Relaxed structures: PbSe2

Biaxial strain was applied to PbSe2 in the (001) plane. Positive strain is tensile. The atoms and the rest of the lattice relaxed, so that the only stress is the imposed one.

PbSe2 (I4/mcm), -0.75% biaxial strain in the (001) plane, relaxed in r2SCAN (our DFT code):
{"group": "I4/mcm", "cell": {"a": 6.428, "c": 7.859}, "sites": [["Pb", "4a", 0, 0, 0.25], ["Se", "8h", 0.1307, 0.3693, 0]]}

PbSe2 (I4/mcm), -0.75% biaxial strain in the (001) plane, relaxed in PBEsol (our DFT code):
{"group": "I4/mcm", "cell": {"a": 6.333, "c": 7.787}, "sites": [["Pb", "4a", 0, 0, 0.25], ["Se", "8h", 0.1334, 0.3666, 0]]}

PbSe2 (I4/mcm), -0.75% biaxial strain in the (001) plane, relaxed in LDA (CP2K):
{"group": "I4/mcm", "cell": {"a": 6.27, "c": 7.673}, "sites": [["Pb", "4a", 0, 0, 0.25], ["Se", "8h", 0.135, 0.365, 0]]}

PbSe2 (I4/mcm), +0.75% biaxial strain in the (001) plane, relaxed in r2SCAN (our DFT code):
{"group": "I4/mcm", "cell": {"a": 6.525, "c": 7.753}, "sites": [["Pb", "4a", 0, 0, 0.25], ["Se", "8h", 0.1289, 0.3711, 0]]}

PbSe2 (I4/mcm), +0.75% biaxial strain in the (001) plane, relaxed in PBEsol (our DFT code):
{"group": "I4/mcm", "cell": {"a": 6.428, "c": 7.651}, "sites": [["Pb", "4a", 0, 0, 0.25], ["Se", "8h", 0.1314, 0.3686, 0]]}

PbSe2 (I4/mcm), +0.75% biaxial strain in the (001) plane, relaxed in LDA (CP2K):
{"group": "I4/mcm", "cell": {"a": 6.365, "c": 7.551}, "sites": [["Pb", "4a", 0, 0, 0.25], ["Se", "8h", 0.133, 0.367, 0]]}

PbSe2 (I4/mcm), +1.5% biaxial strain in the (001) plane, relaxed in r2SCAN (our DFT code):
{"group": "I4/mcm", "cell": {"a": 6.574, "c": 7.702}, "sites": [["Pb", "4a", 0, 0, 0.25], ["Se", "8h", 0.1281, 0.3719, 0]]}

PbSe2 (I4/mcm), +1.5% biaxial strain in the (001) plane, relaxed in PBEsol (our DFT code):
{"group": "I4/mcm", "cell": {"a": 6.476, "c": 7.59}, "sites": [["Pb", "4a", 0, 0, 0.25], ["Se", "8h", 0.1305, 0.3695, 0]]}

PbSe2 (I4/mcm), +1.5% biaxial strain in the (001) plane, relaxed in LDA (VASP):
{"group": "I4/mcm", "cell": {"a": 6.425, "c": 7.501}, "sites": [["Pb", "4a", 0, 0, 0.25], ["Se", "8h", 0.1313, 0.3687, 0]]}

PbSe2 (I4/mcm), +1.5% biaxial strain in the (001) plane, relaxed in vdW-DF3-opt2 (Quantum ESPRESSO):
{"group": "I4/mcm", "cell": {"a": 6.549, "c": 7.648}, "sites": [["Pb", "4a", 0, 0, 0.25], ["Se", "8h", 0.1303, 0.3697, 0]]}

PbSe2 (I4/mcm), +1.5% biaxial strain in the (001) plane, other dimensions held, relaxed in r2SCAN (our DFT code):
{"group": "I4/mcm", "cell": {"a": 6.574, "c": 7.805}, "sites": [["Pb", "4a", 0, 0, 0.25], ["Se", "8h", 0.1283, 0.3717, 0]]}

PbSe2 (I4/mcm), +1.5% biaxial strain in the (001) plane, other dimensions held, relaxed in PBEsol (our DFT code):
{"group": "I4/mcm", "cell": {"a": 6.476, "c": 7.713}, "sites": [["Pb", "4a", 0, 0, 0.25], ["Se", "8h", 0.1307, 0.3693, 0]]}

PbSe2 (I4/mcm), +1.5% biaxial strain in the (001) plane, other dimensions held, relaxed in LDA (CP2K):
{"group": "I4/mcm", "cell": {"a": 6.412, "c": 7.612}, "sites": [["Pb", "4a", 0, 0, 0.25], ["Se", "8h", 0.1323, 0.3677, 0]]}
